TeAsCl (P-6m2)

TeAsCl was derived from WAsCl (P-6m2; itself made from MoSe2 by substitution) by replacing W by Te.

How was it computed?
We optimised the atoms and lattice with plane-wave rev-vdW-DF2 in VASP, keeping the symmetry.

Computing times, on virtual CPUs of a shared server
Method | k-points | One run
rev-vdW-DF2 (VASP) | 13×13×3 | not given
r2SCAN (GPAW) | 13×13×3 | 4.9 min on 2 CPUs
One run is the wall time to compute the 6-atom cell from scratch, at fixed geometry with those k-points, plus any analysis of its bands, orbitals and charges, which differs between methods.

An atom moved by 1.0 Å as the cell relaxed, so its bonds may not be those that it was built with. A machine-learned potential finds that this structure, once disturbed, distorts and gains at least 414 meV per atom. The density of states is a broadened average over interpolated bands, and can be 20% or more from the value at the Fermi level itself.

Where are the atoms?
data_TeAsCl
_symmetry_space_group_name_H-M 'P-6m2'
_symmetry_Int_Tables_number 187
_cell_length_a 3.562
_cell_length_b 3.562
_cell_length_c 13.488
_cell_angle_alpha 90
_cell_angle_beta 90
_cell_angle_gamma 120
loop_
_atom_site_label
_atom_site_fract_x
_atom_site_fract_y
_atom_site_fract_z
Cl1 0.6667 0.3333 0.2885
As1 0 0 0.1508
Te1 0 0 0.5
Te2 0.6667 0.3333 0

What does the calculation predict?
Method | Volume per atom (Å³) | Density of states at E_F (states/eV per atom)
rev-vdW-DF2 | 24.70 | 0.53

It has no band gap in rev-vdW-DF2, and the states at the Fermi level are mainly As p, Te p and Cl p.